Crystal record: Ge2HfSiN4O2 (P1)

Ge2HfSiN4O2 was modelled from GeSiN2O (Cm; itself made from Si2N2O by substitution) by replacing 50% of the Si by Hf in an ordered pattern.

How was it computed?
Structure relaxed by PBE in the program GPAW. Also run on that structure: the hybrid HSEsol (VASP). Relaxed separately: the machine-learned potential SevenNet-l3i5.

Computing times, on virtual CPUs of a shared server
Method | k-points | One run
PBE (GPAW) | 5×5×5 | 5.2 min on 4 CPUs
mBJ (VASP) | 5×5×5 | not given
HSEsol (VASP) | 3×3×3 | not given
SevenNet-l3i5 | n/a | under 1 s on 1 CPU
One run is the wall time to compute the 10-atom cell from scratch, at fixed geometry with those k-points, plus any analysis of its bands, orbitals and charges, which differs between methods.

Where are the atoms?
data_Ge2HfSiN4O2
_symmetry_space_group_name_H-M 'P1'
_symmetry_Int_Tables_number 1
_cell_length_a 5.235
_cell_length_b 5.736
_cell_length_c 5.744
_cell_angle_alpha 62.23
_cell_angle_beta 89.52
_cell_angle_gamma 88.62
loop_
_atom_site_label
_atom_site_fract_x
_atom_site_fract_y
_atom_site_fract_z
N1 0.6487 0.1072 0.3457
N2 0.1127 0.9042 0.6882
N3 0.1265 0.3618 0.0609
N4 0.5909 0.6681 0.8828
O1 0.2305 0.7398 0.2112
O2 0.6807 0.2151 0.8049
Hf1 0.2813 0.0049 0.3302
Si1 0.266 0.6665 0.9678
Ge1 0.7703 0.9832 0.6884
Ge2 0.7779 0.3491 0.0199

What does the calculation predict?
Property | Method and value
Band gap (eV) | PBE gives 2.79, HSEsol gives 4.20
Formation energy (eV/atom) | PBE gives −1.090, SevenNet-l3i5 gives −1.187
Volume per atom (Å³) | PBE gives 15.26, SevenNet-l3i5 gives 15.12
Bulk modulus (GPa) | SevenNet-l3i5 gives 79
Harmonic-mean electron mass (m_e) | PBE gives 0.444
Harmonic-mean hole mass (m_e) | PBE gives 4.37

In PBE the gap is direct; the valence edge is mainly N p; the conduction edge is mainly Ge s and N s. In VASP, PBE gives a harmonic-mean hole mass of 3.81 m_e.

What is known of its stability?
At 0 K, SevenNet-l3i5 finds no imaginary vibration in a supercell of 80 atoms.